Relaxed structures from a DFT study of Mg on Mo's site in MoS2 (R3m)

They can include metastable forms and reference structures, such as a clean host or a free molecule. Learned potentials proposed many of the starting structures, and made any amorphous part.

A periodic cell (MgMo15S32, charge -2), relaxed in r2SCAN+rVV10:
48
Lattice="6.3508 -3.6667 -6.1949 0 7.3333 -6.1949 6.3508 3.6667 6.1949" pbc="T T T"
S 6.354 -1.7 -7.751
S 4.765 0.961 -7.765
S 7.944 0.962 -7.764
S 3.202 3.649 -7.76
S 6.353 3.674 -7.771
S 1.682 6.358 -7.754
S 11.027 6.357 -7.757
Mo 4.775 -0.841 -6.198
Mo 7.934 -0.841 -6.197
Mo 3.19 1.838 -6.199
Mo 9.52 1.839 -6.198
Mo 6.355 1.862 -6.202
Mo 1.643 4.549 -6.198
Mo 11.067 4.549 -6.199
Mo 4.786 4.575 -6.203
Mo 7.924 4.575 -6.203
Mg 0.004 7.329 -6.19
Mo 3.232 7.297 -6.195
Mo 9.478 7.297 -6.199
S 6.354 -1.697 -4.64
S 4.766 0.964 -4.631
S 7.943 0.965 -4.631
S 3.208 3.647 -4.638
S 9.501 3.649 -4.638
S 6.355 3.676 -4.637
S 1.687 6.355 -4.635
S 4.798 6.407 -4.64
S 7.913 6.408 -4.641
S 11.022 6.356 -4.636
S 4.794 -0.921 -1.561
S 7.913 -0.922 -1.562
S 6.353 1.838 -1.552
S 4.767 4.58 -1.553
S 7.94 4.581 -1.553
S 3.155 7.315 -1.566
S 3.154 1.823 -1.537
S 9.553 1.824 -1.54
S 6.354 7.346 -1.543
Mo 6.356 -0.001 -0.004
Mo 4.758 2.744 0.001
Mo 7.95 2.744 0
Mo 6.355 5.499 0.001
S 3.153 1.822 1.538
S 9.554 1.822 1.535
S 6.354 7.35 1.535
S 6.355 1.836 1.552
S 4.766 4.58 1.555
S 7.943 4.58 1.554

A periodic cell (MgMo15S32, charge -2, atomic moments summing to 1.7 μB), relaxed in r2SCAN+rVV10:
48
Lattice="6.3508 -3.6667 -6.1949 0 7.3333 -6.1949 6.3508 3.6667 6.1949" pbc="T T T"
S 6.353 -1.712 -7.765
S 4.764 0.966 -7.765
S 7.945 0.965 -7.765
S 6.353 3.675 -7.766
S 1.661 6.38 -7.761
S 11.045 6.38 -7.762
Mg 6.353 -3.66 -6.186
Mo 4.773 -0.826 -6.198
Mo 7.939 -0.829 -6.198
Mo 3.185 1.847 -6.201
Mo 9.526 1.846 -6.2
Mo 6.355 1.861 -6.202
Mo 4.779 4.579 -6.202
Mo 7.929 4.579 -6.202
Mo 3.227 7.279 -6.196
Mo 9.479 7.275 -6.197
S 6.353 -1.703 -4.624
S 4.764 0.969 -4.633
S 7.946 0.968 -4.633
S 3.191 3.658 -4.638
S 6.354 3.675 -4.64
S 9.518 3.657 -4.638
S 1.667 6.375 -4.626
S 4.795 6.403 -4.635
S 7.912 6.401 -4.633
S 11.038 6.374 -4.624
S 4.792 -0.926 -1.566
S 7.914 -0.928 -1.567
S 6.354 1.834 -1.557
S 4.766 4.574 -1.555
S 7.943 4.574 -1.555
S 3.17 7.328 -1.565
S 6.353 7.325 -1.554
S 9.537 7.328 -1.566
S 3.152 1.822 -1.533
S 9.558 1.821 -1.532
Mo 6.355 -0.001 -0.003
Mo 4.764 2.741 -0.001
Mo 7.947 2.741 -0.001
Mo 6.355 5.491 -0.001
Mo 4.752 8.201 -0.003
Mo 7.957 8.203 -0.003
S 3.151 1.822 1.53
S 9.56 1.82 1.528
S 6.354 7.326 1.546
S 6.355 1.834 1.557
S 4.765 4.574 1.553
S 7.946 4.575 1.553

A periodic cell (MgMo15S32), relaxed in r2SCAN+rVV10:
48
Lattice="6.3508 -3.6667 -6.1949 0 7.3333 -6.1949 6.3508 3.6667 6.1949" pbc="T T T"
S 6.343 -1.679 -7.784
S 4.757 0.98 -7.774
S 6.346 3.669 -7.783
S 1.654 6.377 -7.774
S 11.01 6.37 -7.781
Mo 4.801 -0.811 -6.212
Mo 7.949 -0.843 -6.212
Mo 6.354 1.861 -6.213
Mo 4.776 4.574 -6.216
Mo 7.915 4.573 -6.215
Mo 9.467 7.225 -6.212
Mo 3.195 7.276 -6.21
S 7.955 0.962 -4.651
S 9.518 3.649 -4.661
S 3.183 3.656 -4.656
S 4.786 6.408 -4.656
S 6.344 -1.671 -4.634
S 4.756 0.982 -4.648
S 6.347 3.671 -4.647
S 1.655 6.375 -4.645
S 7.89 6.389 -4.641
S 11.004 6.364 -4.636
S 4.783 -0.922 -1.573
S 7.892 -0.94 -1.587
S 3.155 1.834 -1.554
S 6.364 1.831 -1.58
S 1.602 4.627 -1.577
S 4.776 4.562 -1.573
S 7.945 4.559 -1.573
S 3.169 7.316 -1.569
S 6.348 7.312 -1.574
S 9.529 7.322 -1.574
S 9.579 1.808 -1.537
Mo 6.354 0.009 -0.017
Mg 12.682 0.021 -0.005
Mo 4.777 2.73 -0.015
Mo 7.95 2.73 -0.013
Mo 3.187 5.498 -0.018
Mo 6.364 5.483 -0.017
Mo 9.521 5.505 -0.017
Mo 4.765 8.2 -0.019
Mo 7.95 8.228 -0.018
S 3.155 1.834 1.523
S 9.579 1.808 1.509
S 4.777 4.562 1.541
S 7.945 4.561 1.544
S 6.347 7.313 1.535
S 6.363 1.83 1.551

A periodic cell (MgMo15S32, atomic moments summing to 1.7 μB), relaxed in r2SCAN+rVV10:
48
Lattice="6.3508 -3.6667 -6.1949 0 7.3333 -6.1949 6.3508 3.6667 6.1949" pbc="T T T"
Mg 6.355 3.668 -12.379
S 6.354 -1.702 -7.759
S 4.759 0.962 -7.759
S 7.948 0.963 -7.759
S 3.202 3.646 -7.761
S 6.353 3.672 -7.767
S 1.688 6.361 -7.765
S 11.021 6.362 -7.767
Mo 4.779 -0.839 -6.197
Mo 7.931 -0.838 -6.196
Mo 3.177 1.835 -6.198
Mo 6.355 1.86 -6.199
Mo 1.652 4.555 -6.199
Mo 4.784 4.578 -6.201
Mo 7.925 4.578 -6.202
Mo 11.057 4.555 -6.2
Mo 3.241 7.287 -6.199
Mo 9.469 7.287 -6.202
S 6.354 -1.699 -4.631
S 4.759 0.965 -4.633
S 7.95 0.965 -4.633
S 3.206 3.646 -4.636
S 9.503 3.646 -4.637
S 6.355 3.676 -4.635
S 1.697 6.356 -4.624
S 4.802 6.407 -4.634
S 7.908 6.406 -4.635
S 11.011 6.355 -4.624
S 4.799 -0.924 -1.569
S 7.908 -0.925 -1.569
S 6.353 1.839 -1.558
S 4.771 4.578 -1.557
S 7.936 4.578 -1.557
S 3.154 7.313 -1.567
S 3.154 1.825 -1.539
S 9.553 1.826 -1.54
S 6.354 7.349 -1.545
Mo 6.355 0.006 -0.004
Mo 4.762 2.745 -0.001
Mo 7.948 2.745 -0.001
Mo 3.182 5.502 -0.004
Mo 6.355 5.5 -0.002
S 3.156 1.824 1.536
S 9.553 1.823 1.534
S 6.354 7.353 1.535
S 6.355 1.837 1.555
S 4.772 4.578 1.556
S 7.936 4.578 1.556

A periodic cell (MgMo15S32, charge +2), relaxed in r2SCAN+rVV10:
48
Lattice="6.3508 -3.6667 -6.1949 0 7.3333 -6.1949 6.3508 3.6667 6.1949" pbc="T T T"
S 6.365 -1.691 -7.774
S 6.364 3.676 -7.76
S 1.709 6.371 -7.774
S 11.024 6.373 -7.776
S 4.765 0.966 -7.748
S 3.21 3.651 -7.748
Mo 4.79 -0.842 -6.193
Mo 7.942 -0.843 -6.193
Mo 3.173 1.834 -6.193
Mo 6.366 1.863 -6.191
Mo 1.66 4.577 -6.196
Mo 4.797 4.588 -6.195
Mo 7.935 4.587 -6.196
Mo 11.072 4.577 -6.2
Mo 3.257 7.289 -6.2
Mo 9.475 7.29 -6.204
S 6.365 -1.702 -4.621
S 4.762 0.965 -4.635
S 7.969 0.965 -4.635
S 3.211 3.652 -4.639
S 6.366 3.681 -4.627
S 9.521 3.651 -4.641
S 1.714 6.368 -4.618
S 4.818 6.415 -4.623
S 7.916 6.415 -4.625
S 11.016 6.366 -4.62
S 4.818 -0.92 -1.572
S 7.912 -0.92 -1.573
S 6.364 1.845 -1.562
S 1.613 4.632 -1.554
S 4.788 4.58 -1.561
S 7.942 4.581 -1.56
S 3.168 7.317 -1.555
S 3.171 1.833 -1.543
S 9.558 1.835 -1.544
S 6.366 7.355 -1.548
Mg 0.015 0.025 -0.001
Mo 6.366 0.016 0
Mo 4.775 2.749 -0.001
Mo 7.957 2.748 -0.001
Mo 3.207 5.5 0
Mo 6.365 5.515 -0.002
S 3.174 1.831 1.541
S 9.558 1.83 1.54
S 6.364 7.358 1.54
S 6.365 1.844 1.562
S 4.791 4.581 1.562
S 7.939 4.58 1.562

A periodic cell (MgMo15S32, charge -1, atomic moments summing to 0.8 μB), relaxed in r2SCAN+rVV10:
48
Lattice="6.3508 -3.6667 -6.1949 0 7.3333 -6.1949 6.3508 3.6667 6.1949" pbc="T T T"
S 6.353 -1.691 -7.765
S 4.761 0.966 -7.763
S 7.948 0.965 -7.762
S 3.193 3.652 -7.756
S 6.353 3.672 -7.769
S 1.677 6.371 -7.762
S 11.03 6.371 -7.763
Mg 6.353 -3.655 -6.19
Mo 4.777 -0.832 -6.197
Mo 7.935 -0.834 -6.197
Mo 3.18 1.837 -6.199
Mo 6.355 1.861 -6.201
Mo 1.625 4.553 -6.199
Mo 4.786 4.578 -6.202
Mo 7.923 4.578 -6.202
Mo 11.084 4.551 -6.2
Mo 3.231 7.277 -6.196
Mo 9.477 7.276 -6.198
S 6.354 -1.687 -4.626
S 4.762 0.969 -4.633
S 7.948 0.968 -4.634
S 3.198 3.651 -4.641
S 6.354 3.673 -4.636
S 9.511 3.651 -4.641
S 1.681 6.368 -4.629
S 4.8 6.403 -4.634
S 7.909 6.402 -4.633
S 11.026 6.367 -4.629
S 4.797 -0.926 -1.567
S 7.91 -0.927 -1.567
S 6.354 1.834 -1.56
S 4.77 4.571 -1.556
S 7.939 4.572 -1.556
S 3.163 7.318 -1.562
S 3.15 1.825 -1.535
S 9.559 1.825 -1.535
S 6.353 7.334 -1.549
Mo 6.355 0.004 -0.003
Mo 4.766 2.739 0
Mo 7.944 2.74 0
Mo 3.18 5.503 -0.004
Mo 6.355 5.494 -0.001
S 3.15 1.824 1.534
S 9.561 1.823 1.533
S 6.353 7.337 1.539
S 6.355 1.833 1.56
S 4.77 4.573 1.556
S 7.94 4.573 1.556

A periodic cell (MgMo15S32, charge -1, atomic moments summing to 2.5 μB), relaxed in r2SCAN+rVV10:
48
Lattice="6.3508 -3.6667 -6.1949 0 7.3333 -6.1949 6.3508 3.6667 6.1949" pbc="T T T"
Mg 6.354 3.671 -12.38
S 6.354 -1.726 -7.768
S 4.763 0.953 -7.762
S 7.945 0.953 -7.762
S 3.203 3.652 -7.764
S 6.353 3.67 -7.764
S 1.672 6.372 -7.767
S 11.037 6.373 -7.767
Mo 4.768 -0.846 -6.197
Mo 7.942 -0.846 -6.197
Mo 3.182 1.837 -6.2
Mo 6.355 1.852 -6.201
Mo 1.654 4.553 -6.198
Mo 4.783 4.58 -6.201
Mo 7.927 4.58 -6.201
Mo 11.055 4.553 -6.198
Mo 3.241 7.298 -6.198
Mo 6.355 7.33 -6.198
Mo 9.468 7.298 -6.198
S 6.355 -1.722 -4.624
S 4.762 0.956 -4.635
S 7.947 0.956 -4.635
S 3.206 3.648 -4.634
S 9.502 3.648 -4.634
S 6.354 3.67 -4.639
S 1.682 6.365 -4.618
S 4.797 6.406 -4.631
S 7.912 6.406 -4.63
S 11.026 6.364 -4.618
S 4.794 -0.925 -1.569
S 7.914 -0.925 -1.569
S 6.354 1.835 -1.557
S 4.771 4.582 -1.558
S 7.937 4.582 -1.557
S 3.153 7.319 -1.569
S 3.161 1.829 -1.54
S 9.546 1.829 -1.541
S 6.354 7.354 -1.541
Mo 4.766 2.749 -0.002
Mo 7.944 2.748 -0.002
Mo 3.177 5.504 -0.006
Mo 6.355 5.503 -0.002
S 3.161 1.828 1.535
S 9.548 1.828 1.535
S 6.354 7.356 1.533
S 6.354 1.834 1.554
S 4.77 4.582 1.554
S 7.938 4.582 1.554

A periodic cell (MgMo15S32, charge +1, atomic moments summing to 0.8 μB), relaxed in r2SCAN+rVV10:
48
Lattice="6.3508 -3.6667 -6.1949 0 7.3333 -6.1949 6.3508 3.6667 6.1949" pbc="T T T"
S 6.35 -1.684 -7.783
S 4.753 0.969 -7.769
S 6.35 3.669 -7.78
S 1.677 6.369 -7.784
S 11.023 6.369 -7.785
Mg 6.349 -3.648 -6.201
Mo 4.78 -0.829 -6.209
Mo 7.927 -0.831 -6.211
Mo 6.352 1.86 -6.21
Mo 4.78 4.576 -6.214
Mo 7.923 4.576 -6.214
Mo 3.225 7.261 -6.214
Mo 9.475 7.259 -6.216
S 3.19 3.649 -4.653
S 9.513 3.649 -4.654
S 6.351 -1.682 -4.636
S 4.75 0.97 -4.648
S 7.954 0.969 -4.649
S 6.351 3.674 -4.646
S 1.683 6.365 -4.637
S 4.799 6.402 -4.646
S 7.903 6.4 -4.646
S 11.014 6.362 -4.636
S 4.797 -0.93 -1.584
S 7.903 -0.931 -1.585
S 6.352 1.832 -1.579
S 1.599 4.634 -1.574
S 4.769 4.563 -1.574
S 7.934 4.564 -1.573
S 3.163 7.314 -1.576
S 6.351 7.321 -1.57
S 9.539 7.314 -1.575
S 3.145 1.823 -1.55
S 9.559 1.821 -1.549
Mo 6.352 0.008 -0.017
Mo 4.764 2.733 -0.015
Mo 7.941 2.733 -0.014
Mo 3.188 5.499 -0.017
Mo 6.353 5.488 -0.017
Mo 9.516 5.499 -0.016
Mo 4.735 8.214 -0.02
Mo 7.968 8.217 -0.019
S 3.146 1.822 1.518
S 6.353 1.83 1.549
S 9.559 1.818 1.518
S 4.771 4.564 1.544
S 7.933 4.564 1.545
S 6.35 7.324 1.53

A periodic cell (MgMo15S32, charge -4), relaxed in r2SCAN+rVV10:
48
Lattice="6.3508 -3.6667 -6.1949 0 7.3333 -6.1949 6.3508 3.6667 6.1949" pbc="T T T"
S 6.351 -1.749 -7.778
S 6.351 3.668 -7.779
S 1.65 6.378 -7.766
S 11.051 6.378 -7.767
Mo 4.746 -0.855 -6.211
Mo 7.957 -0.854 -6.21
Mo 3.205 1.846 -6.217
Mo 6.352 1.844 -6.219
Mo 9.499 1.846 -6.217
Mo 1.641 4.533 -6.212
Mo 11.062 4.533 -6.211
Mo 4.778 4.575 -6.217
Mo 7.926 4.575 -6.216
Mo 3.241 7.316 -6.207
Mo 6.352 7.307 -6.212
Mo 9.462 7.316 -6.207
S 6.351 3.665 -4.658
S 6.352 -1.738 -4.637
S 4.769 0.945 -4.647
S 7.934 0.945 -4.647
S 3.204 3.65 -4.648
S 9.498 3.65 -4.646
S 1.662 6.368 -4.64
S 4.789 6.401 -4.646
S 7.915 6.402 -4.645
S 11.042 6.369 -4.64
S 4.783 -0.926 -1.581
S 7.92 -0.927 -1.58
S 3.164 1.824 -1.553
S 6.35 1.828 -1.563
S 9.536 1.824 -1.553
S 1.582 4.605 -1.588
S 4.758 4.585 -1.566
S 7.942 4.586 -1.566
S 11.119 4.604 -1.588
S 3.151 7.324 -1.585
S 6.35 7.35 -1.554
S 9.55 7.323 -1.586
Mg 0.002 0.003 0
Mo 4.758 2.745 -0.015
Mo 7.945 2.745 -0.015
Mo 6.352 5.505 -0.016
S 3.165 1.824 1.522
S 6.351 1.829 1.535
S 9.538 1.825 1.522
S 4.757 4.586 1.533
S 7.946 4.586 1.533
S 6.352 7.349 1.517

A periodic cell (MgMo15S32, charge -3, atomic moments summing to 0.8 μB), relaxed in r2SCAN+rVV10:
48
Lattice="6.3508 -3.6667 -6.1949 0 7.3333 -6.1949 6.3508 3.6667 6.1949" pbc="T T T"
S 6.354 -1.722 -7.755
S 4.768 0.954 -7.767
S 7.94 0.955 -7.767
S 3.201 3.655 -7.764
S 6.353 3.673 -7.768
S 1.665 6.369 -7.755
S 11.043 6.368 -7.757
Mo 4.764 -0.844 -6.198
Mo 7.945 -0.843 -6.197
Mo 3.199 1.845 -6.201
Mo 9.511 1.845 -6.2
Mo 6.355 1.856 -6.203
Mo 1.64 4.538 -6.198
Mo 11.07 4.539 -6.198
Mo 4.783 4.577 -6.203
Mo 7.927 4.577 -6.203
Mg 0.003 7.328 -6.189
Mo 3.236 7.307 -6.195
Mo 6.355 7.322 -6.198
Mo 9.474 7.308 -6.196
S 6.354 -1.717 -4.635
S 4.769 0.958 -4.631
S 7.94 0.959 -4.631
S 3.207 3.652 -4.634
S 6.355 3.674 -4.64
S 9.503 3.652 -4.634
S 1.673 6.364 -4.631
S 4.793 6.406 -4.637
S 7.917 6.406 -4.637
S 11.036 6.364 -4.631
S 4.789 -0.923 -1.563
S 7.919 -0.923 -1.563
S 4.764 4.584 -1.552
S 7.943 4.585 -1.552
S 3.155 7.323 -1.569
S 3.16 1.825 -1.538
S 6.353 1.835 -1.55
S 9.547 1.825 -1.539
S 6.354 7.346 -1.542
Mo 4.759 2.747 0
Mo 7.95 2.747 -0.001
Mo 6.355 5.502 0
S 3.159 1.824 1.536
S 6.354 1.834 1.549
S 9.549 1.824 1.535
S 6.354 7.348 1.535
S 4.762 4.584 1.552
S 7.947 4.584 1.551

A periodic cell (MgMo31S64, charge +1, atomic moments summing to 0.8 μB), relaxed in r2SCAN+rVV10:
96
Lattice="-12.7017 0 0 -6.3508 -11 0 -6.3508 -3.6667 12.3898" pbc="T T T"
Mo -12.703 -10.985 0
Mg -6.35 -10.99 0.013
Mo -14.296 -8.243 0
Mo -11.113 -8.244 -0.001
Mo -12.704 -5.49 0.001
Mo -9.527 -5.493 -0.001
Mo -6.35 -5.463 -0.001
Mo -11.054 -2.772 0.001
Mo -4.778 -2.751 -0.001
Mo -1.65 -2.771 0
Mo -7.923 -2.749 0
Mo -9.472 -0.032 0
S -15.903 -9.169 1.539
S -9.503 -9.168 1.539
S -12.701 -3.644 1.538
S -12.703 -9.155 1.557
S -6.351 -9.028 1.572
S -14.288 -6.414 1.556
S -11.119 -6.414 1.555
S -7.943 -6.367 1.56
S -4.756 -6.366 1.563
S -9.502 -3.683 1.559
S -6.349 -3.655 1.566
S -3.196 -3.681 1.56
S -11.012 -0.967 1.573
S -1.687 -0.965 1.577
S -7.905 -0.923 1.56
S -4.793 -0.922 1.557
S -19.053 -10.99 4.643
S -15.876 -10.992 4.644
S -12.702 -10.992 4.644
S -9.528 -10.992 4.644
S -17.465 -8.239 4.644
S -14.291 -8.241 4.643
S -11.112 -8.241 4.644
S -7.939 -8.239 4.645
S -15.878 -5.49 4.644
S -12.701 -5.488 4.643
S -9.525 -5.49 4.644
S -6.351 -5.491 4.646
S -14.29 -2.741 4.645
S -11.112 -2.741 4.645
S -7.938 -2.742 4.646
S -4.763 -2.742 4.646
Mo -19.053 -12.825 6.193
Mo -15.877 -12.825 6.196
Mo -12.703 -12.825 6.196
Mo -9.528 -12.825 6.195
Mo -17.465 -10.074 6.193
Mo -14.29 -10.075 6.195
Mo -11.116 -10.075 6.195
Mo -7.941 -10.074 6.193
Mo -15.878 -7.323 6.195
Mo -12.703 -7.323 6.192
Mo -9.528 -7.323 6.195
Mo -6.352 -7.324 6.195
Mo -14.291 -4.575 6.194
Mo -11.114 -4.575 6.195
Mo -7.94 -4.575 6.197
Mo -4.764 -4.575 6.197
S -19.053 -10.991 7.743
S -15.877 -10.991 7.747
S -12.702 -10.991 7.747
S -9.526 -10.991 7.747
S -17.464 -8.241 7.747
S -14.288 -8.241 7.744
S -11.115 -8.241 7.744
S -7.939 -8.241 7.747
S -15.875 -5.492 7.747
S -12.701 -5.492 7.745
S -9.527 -5.491 7.748
S -14.289 -2.742 7.747
S -11.114 -2.742 7.747
S -7.938 -2.742 7.749
S -4.763 -2.742 7.749
S -6.35 -5.492 7.75
S -19.055 -12.82 10.835
S -15.857 -12.832 10.848
S -12.702 -12.705 10.825
S -20.638 -10.08 10.835
S -17.47 -10.079 10.836
S -14.295 -10.034 10.83
S -11.108 -10.033 10.827
S -15.854 -7.347 10.831
S -12.701 -7.32 10.824
S -9.547 -7.346 10.829
S -17.367 -4.629 10.823
S -14.256 -4.588 10.831
S -11.144 -4.587 10.832
S -8.03 -4.625 10.82
S -22.252 -12.835 10.851
S -19.052 -7.309 10.852
Mo -14.279 -11.834 12.387
Mo -11.128 -11.827 12.388
Mo -9.527 -9.16 12.388
Mo -9.578 -3.695 12.387

A periodic cell (MgMo31S64, charge -2), relaxed in r2SCAN+rVV10:
96
Lattice="-12.7017 0 0 -6.3508 -11 0 -6.3508 -3.6667 12.3898" pbc="T T T"
Mg -19.054 -10.999 0.012
Mo -12.701 -10.999 0.002
Mo -14.295 -8.248 0.003
Mo -11.11 -8.248 0.003
Mo -7.937 -8.176 0.004
Mo -4.768 -8.176 0.004
Mo -12.702 -5.491 0.003
Mo -9.522 -5.492 0.002
Mo -6.35 -5.469 0.002
Mo -3.179 -5.492 0.002
Mo -11.057 -2.778 0.004
Mo -7.918 -2.756 0.002
Mo -4.782 -2.755 0.002
Mo -1.643 -2.777 0.004
Mo -9.471 -0.032 0.004
Mo -3.231 -0.028 0.003
S -15.898 -9.173 1.542
S -9.508 -9.172 1.542
S -12.702 -3.643 1.543
S -12.703 -9.159 1.556
S -6.352 -9.043 1.562
S -14.289 -6.413 1.557
S -11.115 -6.413 1.556
S -7.943 -6.372 1.563
S -4.758 -6.372 1.563
S -9.497 -3.683 1.563
S -6.35 -3.659 1.57
S -3.203 -3.682 1.563
S -11.016 -0.97 1.563
S -1.686 -0.968 1.564
S -7.904 -0.925 1.563
S -4.796 -0.924 1.562
S -19.053 -10.995 4.63
S -15.876 -10.997 4.635
S -12.702 -10.996 4.638
S -9.528 -10.997 4.635
S -17.466 -8.243 4.634
S -14.291 -8.246 4.635
S -11.112 -8.246 4.635
S -7.938 -8.243 4.635
S -15.878 -5.494 4.638
S -12.702 -5.493 4.635
S -9.525 -5.495 4.638
S -6.351 -5.495 4.64
S -14.292 -2.745 4.635
S -11.112 -2.746 4.635
S -7.939 -2.745 4.64
S -4.764 -2.745 4.641
Mo -19.053 -12.829 6.188
Mo -15.877 -12.828 6.192
Mo -12.702 -12.828 6.196
Mo -9.526 -12.828 6.192
Mo -17.465 -10.078 6.187
Mo -14.29 -10.08 6.191
Mo -11.114 -10.079 6.191
Mo -7.939 -10.079 6.188
Mo -15.878 -7.328 6.191
Mo -12.702 -7.329 6.188
Mo -9.526 -7.328 6.191
Mo -6.351 -7.329 6.192
Mo -14.29 -4.578 6.191
Mo -11.113 -4.578 6.191
Mo -7.939 -4.579 6.196
Mo -4.763 -4.579 6.196
S -19.053 -10.995 7.742
S -15.878 -10.994 7.747
S -12.702 -10.993 7.749
S -9.526 -10.994 7.747
S -17.465 -8.246 7.747
S -14.289 -8.245 7.744
S -11.115 -8.245 7.744
S -7.939 -8.246 7.747
S -15.876 -5.496 7.749
S -12.702 -5.497 7.744
S -9.528 -5.496 7.749
S -14.289 -2.745 7.747
S -11.115 -2.745 7.747
S -6.351 -5.496 7.752
S -7.939 -2.745 7.752
S -4.763 -2.745 7.752
S -19.054 -12.825 10.839
S -12.703 -12.716 10.842
S -20.639 -10.08 10.839
S -17.467 -10.08 10.839
S -14.293 -10.041 10.832
S -11.11 -10.041 10.832
S -15.85 -7.348 10.832
S -12.701 -7.326 10.824
S -9.552 -7.348 10.832
S -17.372 -4.633 10.841
S -14.258 -4.591 10.832
S -11.145 -4.59 10.832
S -8.031 -4.632 10.839
S -22.249 -12.839 10.856
S -15.859 -12.838 10.855
S -19.053 -7.309 10.855

A periodic cell (MgMo31S64, atomic moments summing to 1.7 μB), relaxed in r2SCAN+rVV10:
96
Lattice="-12.7017 0 0 -6.3508 -11 0 -6.3508 -3.6667 12.3898" pbc="T T T"
Mg -19.051 -10.995 0.015
Mo -14.299 -8.246 0
Mo -11.11 -8.246 -0.001
Mo -7.926 -8.172 0
Mo -4.777 -8.168 0
Mo -12.704 -5.487 0
Mo -9.53 -5.494 -0.001
Mo -6.351 -5.467 -0.001
Mo -3.173 -5.493 -0.001
S -15.901 -9.173 1.538
S -9.506 -9.17 1.538
S -12.701 -3.637 1.538
S -12.703 -9.155 1.555
S -6.351 -9.042 1.577
S -14.286 -6.414 1.556
S -11.121 -6.414 1.556
S -7.945 -6.37 1.56
S -4.756 -6.37 1.562
S -9.499 -3.682 1.558
S -6.35 -3.656 1.566
S -3.201 -3.681 1.559
S -11.012 -0.97 1.576
S -1.685 -0.967 1.579
S -7.904 -0.921 1.559
S -4.795 -0.92 1.558
S -19.053 -10.993 4.64
S -15.876 -10.995 4.642
S -12.701 -10.994 4.641
S -9.528 -10.995 4.642
S -17.465 -8.241 4.642
S -14.291 -8.243 4.64
S -11.112 -8.244 4.64
S -7.938 -8.241 4.642
S -15.878 -5.492 4.641
S -12.702 -5.49 4.641
S -9.526 -5.493 4.641
S -6.351 -5.493 4.644
S -14.291 -2.744 4.643
S -11.112 -2.744 4.643
S -7.938 -2.744 4.644
S -4.763 -2.744 4.644
Mo -19.053 -12.827 6.194
Mo -15.877 -12.827 6.197
Mo -12.702 -12.826 6.197
Mo -9.528 -12.827 6.197
Mo -17.465 -10.076 6.193
Mo -14.29 -10.076 6.194
Mo -11.115 -10.076 6.195
Mo -7.94 -10.076 6.194
Mo -15.878 -7.325 6.195
Mo -12.702 -7.326 6.193
Mo -9.527 -7.325 6.195
Mo -6.352 -7.326 6.196
Mo -14.291 -4.577 6.196
Mo -11.114 -4.577 6.196
Mo -7.94 -4.578 6.198
Mo -4.763 -4.577 6.197
S -19.053 -10.993 7.746
S -12.702 -10.992 7.75
S -14.289 -8.243 7.748
S -11.114 -8.243 7.748
S -12.702 -5.495 7.749
S -15.877 -10.993 7.75
S -9.527 -10.993 7.75
S -17.464 -8.244 7.75
S -7.939 -8.244 7.751
S -15.876 -5.495 7.751
S -9.527 -5.495 7.751
S -6.351 -5.494 7.754
S -14.289 -2.744 7.751
S -11.115 -2.744 7.751
S -7.938 -2.744 7.752
S -4.764 -2.744 7.753
S -19.054 -12.82 10.834
S -12.701 -12.715 10.822
S -20.636 -10.081 10.835
S -17.472 -10.081 10.835
S -14.295 -10.039 10.831
S -11.108 -10.038 10.83
S -15.85 -7.348 10.83
S -12.701 -7.324 10.821
S -9.551 -7.347 10.829
S -17.373 -4.63 10.821
S -14.257 -4.587 10.829
S -11.144 -4.586 10.829
S -8.026 -4.628 10.819
S -22.252 -12.838 10.851
S -15.856 -12.836 10.851
S -19.052 -7.306 10.851
Mo -19.053 -14.654 12.388
Mo -17.402 -6.435 12.388
Mo -14.271 -6.417 12.388
Mo -11.133 -6.418 12.388
Mo -8.004 -6.436 12.388
Mo -15.823 -3.705 12.388
Mo -9.579 -3.702 12.388
